Computed properties of Fe3Cu3Sb2 (P-4m2)

This crystal was built from Co3Cu3Sb2 (P-4m2; itself made from Ni3Fe by substitution) by replacing Co by Fe.

Quantum ESPRESSO relaxed the cell in PBEsol, with GBRV 1.5 ultrasoft PBEsol pseudopotentials, cutoffs of 45 Ry for the orbitals and 360 Ry for the density, and Gaussian smearing of 0.1 eV. That geometry also served for BLYP (VASP). A copy was also relaxed with the machine-learned potential MACE-MPA-0 and r2SCAN (our DFT code).

Computing times, on virtual CPUs of a shared Intel Xeon (Granite Rapids) server
Method | k-points | One run
PBEsol (Quantum ESPRESSO) | 9×9×5 | 3.5 min on 8 CPUs
BLYP (VASP) | 9×9×5 | not given
r2SCAN (our DFT code) | 9×9×5 | not given
MACE-MPA-0 | n/a | under 1 s on 1 CPU
One run is the wall time to compute the 8-atom cell from scratch, at fixed geometry with those k-points, plus any analysis of its bands, orbitals and charges, which differs between methods.

The density of states is a broadened average over interpolated bands, and can be 20% or more from the value at the Fermi level itself. The spins were started parallel, and another order may lie lower.

The crystal is tetragonal (P-4m2). Its primitive cell in extended XYZ format, in Å:
8
Lattice="3.7993 0 0 0 3.7993 0 0 0 7.5544" pbc="T T T"
Fe 0 1.9 1.977
Fe 1.9 1.9 3.777
Fe 1.9 0 5.577
Cu 1.9 1.9 0
Cu 1.9 0 1.866
Cu 0 1.9 5.689
Sb 0 0 0
Sb 0 0 3.777

At 0 K, MACE-MPA-0 finds no imaginary vibration in a supercell of 32 atoms. In PBEsol it is unstable against its elements.

Property | Method and value
Formation energy (eV/atom) | PBEsol gives 0.160, MACE-MPA-0 gives 0.167, r2SCAN gives 0.200
Spin moment per atom (μB) | PBEsol gives 0.87, r2SCAN gives 1.07, BLYP gives 0.80
Volume per atom (Å³) | PBEsol gives 13.63, MACE-MPA-0 gives 14.23, r2SCAN gives 14.44
Bulk modulus (GPa) | MACE-MPA-0 gives 113
Density of states at E_F (states/eV per atom) | PBEsol gives 0.74, r2SCAN gives 0.43, BLYP gives 0.77

It has no band gap in PBEsol, and the states at the Fermi level are mainly Fe d.